Relaxed structures: InAlAsSb

Films of InAlAsSb with (11-20) faces were cut to different thicknesses. Each has the bulk's composition, and bare surfaces. Indices refer to the conventional cell of the ordered crystal (R3m). The in-plane lattice was held at the bulk's, and all atoms relaxed.

The (11-20) surface of InAlAsSb (R3m), 3.9 Å film, relaxed in PBE (VASP):
8
Lattice="7.4801 -0.0002 0 -2.0693 6.4929 0 0 0 14.9671" pbc="T T F"
Sb 3.751 5.233 5.727
As 0.833 1.905 6.18
Al -1.634 6.187 7.121
In 3.096 2.907 7.165
Al -0.599 2.94 7.846
In 2.061 6.153 7.802
As -0.201 5.152 8.787
Sb 4.786 1.987 9.24

The (11-20) surface of InAlAsSb (R3m), 5.9 Å film, relaxed in PBE (VASP):
12
Lattice="7.4801 -0.0002 0 -2.0693 6.4929 0 0 0 16.9343" pbc="T T F"
In 1.487 6.064 6.003
As 1.011 1.81 6.352
Sb 4.454 5.061 7.001
Al -0.942 3.159 7.083
Al 0.675 0.523 8.467
Sb 4.838 1.388 8.467
In 2.405 3.105 8.467
As 0.271 5 8.467
Al -0.942 3.159 9.852
Sb 4.454 5.061 9.934
As 1.011 1.81 10.583
In 1.487 6.064 10.931

The (11-20) surface of InAlAsSb (R3m), 7.9 Å film, relaxed in PBE (VASP):
16
Lattice="7.4801 -0.0002 0 -2.0693 6.4929 0 0 0 18.9014" pbc="T T F"
As 0.161 1.256 6.358
Sb 4.39 4.53 6.55
In 4.388 0.48 6.798
In 2.213 2.789 7.213
Al -0.982 3.113 7.529
As 0.473 4.922 8.441
Al 0.776 0.217 8.532
Sb 3.778 5.418 9.307
Sb 4.813 2.171 9.595
Al -0.259 3.463 10.369
As 1.507 1.675 10.461
Al -2.016 6.36 11.372
In 1.178 6.036 11.689
In 3.354 3.726 12.104
Sb 5.425 1.283 12.351
As -0.873 4.503 12.544
